Monoclinic Sr4Sn4AsP3 from first principles

Sr4Sn4AsP3 was built from SrBiAs (Cmcm) by replacing Bi by Sn, then replacing 75% of the As by P in an ordered pattern.

Method
We optimised the atoms and lattice with plane-wave PBEsol, keeping the symmetry. For comparison we relaxed it with the machine-learned potential MACE-MPA-0 and r2SCAN.

Computing times, on virtual CPUs of a shared AMD EPYC server
Method | k-points | One run
PBEsol | 5×5×3 | 77 s on 1 CPU
r2SCAN | 5×5×3 | 85 s on 1 CPU
MACE-MPA-0 | n/a | under 1 s on 1 CPU
One run is the wall time to compute the 12-atom cell from scratch, at fixed geometry with those k-points, plus any analysis of its bands, orbitals and charges, which differs between methods.

PBEsol: This metal's shear constants change too much with the k-mesh or smearing to give. The formation energy's elemental references include orthorhombic P. The density of states is a broadened average over interpolated bands, and can be 20% or more from the value at the Fermi level itself.

Structure
The crystal is monoclinic, Cm (No. 8), with a = 8.336 Å, b = 8.355 Å, c = 9.765 Å, β = 102.3°. Its sites are As 2a (0.888, 0, 0.053); P 2a (0.392, 0, 0.067), 4b (0.361, 0.230, 0.943); Sr 2a (0.080, 0, 0.816), 2a (0.578, 0, 0.816), 4b (0.171, 0.250, 0.183); Sn 2a (0.258, 0, 0.527), 2a (0.757, 0, 0.531), 4b (0.492, 0.251, 0.469).

Properties
Property | PBEsol | MACE-MPA-0 | r2SCAN
Formation energy (eV/atom) | −0.647 | −0.598 | −0.698
Volume per atom (Å³) | 27.68 | 28.98 | 28.79
Bulk modulus (GPa) | 35 | n/a | n/a
Density of states within 0.4 eV of E_F (states/eV per atom) | 0.41 | n/a | 0.37

It has no band gap in PBEsol. With 7×7×5 k-points in place of 5×5×3, PBEsol gives a density of states within 0.4 eV of E_F of 0.45 states/eV per atom.

Stability
At 0 K, MACE-MPA-0 finds a vibration that is very soft or unstable.